Relaxed structures: Co4InGe

In Co4InGe, every In atom was replaced by Mg or Al. Each began in the structure of Co4InGe, and the atoms and the lattice relaxed within its symmetry.

Co4AlGe (P-6m2), held on the lattice of Co4InGe, spin-polarized, relaxed in PBE (VASP):
{"group": "P-6m2", "cell": {"a": 4.208, "c": 5.059}, "sites": [["Al", "1d", "1/3", "2/3", 0.5], ["Co", "1c", "1/3", "2/3", 0], ["Co", "1f", "2/3", "1/3", 0.5], ["Co", "2g", 0, 0, 0.2565], ["Ge", "1e", "2/3", "1/3", 0]]}
